Relaxed structures: GaAl5Sb6

In GaAl5Sb6, one Al atom in 10 (site 2 of 5) was replaced by Mg or Sn. All runs used one cell of 24 atoms, in which the atoms and the lattice relaxed.

Mg substituting for Al (site 2 of 5) in GaAl5Sb6 (Pm), 1 in 10, relaxed in PBEsol (VASP):
24
Lattice="-7.5429 4.3592 0.0042 7.5429 4.3592 -0.0042 0.006 -4.3592 -10.7652" pbc="T T T"
Al -3.779 -2.16 -10.747
Al -3.779 2.16 -10.747
Sb -1.226 -2.201 -9.896
Sb 2.509 0 -9.851
Sb -1.226 2.201 -9.896
Sb -5.056 0 -9.816
Al -1.241 -2.188 -7.222
Al 2.516 0 -7.166
Al -1.241 2.188 -7.222
Al 2.514 4.359 -7.167
Sb -2.49 0 -6.412
Sb -2.5 4.359 -6.268
Sb -6.284 2.179 -6.245
Sb 1.259 2.18 -6.25
Mg -2.542 0 -3.672
Al -6.276 2.196 -3.562
Al 1.267 2.164 -3.566
Al -2.532 4.359 -3.572
Sb 0.03 0 -2.663
Sb 0.003 4.359 -2.671
Sb 3.749 2.136 -2.63
Sb -3.794 2.223 -2.626
Ga 0.026 0 -0.053
Ga -0.001 4.359 -0.01

Sn substituting for Al (site 2 of 5) in GaAl5Sb6 (Pm), 1 in 10, relaxed in PBEsol (VASP):
24
Lattice="-7.6146 4.3931 -0.0054 7.6146 4.3931 0.0054 -0.0077 -4.3931 -10.7149" pbc="T T T"
Ga -0.007 0 -10.69
Al -3.816 2.189 -10.663
Al 3.798 2.204 -10.658
Ga 0.011 4.393 -10.672
Sb -1.264 -2.204 -9.865
Sb -1.264 2.204 -9.865
Sb -5.089 0 -9.799
Sb 2.525 0 -9.833
Al -1.263 -2.222 -7.192
Al 2.531 0 -7.153
Al -1.263 2.222 -7.192
Al 2.495 4.393 -7.135
Sb -2.545 0 -6.416
Sb -6.361 2.205 -6.261
Sb 1.253 2.188 -6.256
Sb -2.545 4.393 -6.273
Al 1.248 2.22 -3.585
Al -2.508 4.393 -3.595
Al 1.248 6.566 -3.585
Sn -2.524 0 -3.549
Sb -0.003 4.393 -2.655
Sb 0.156 0 -2.604
Sb 3.729 2.068 -2.616
Sb -3.886 2.325 -2.621
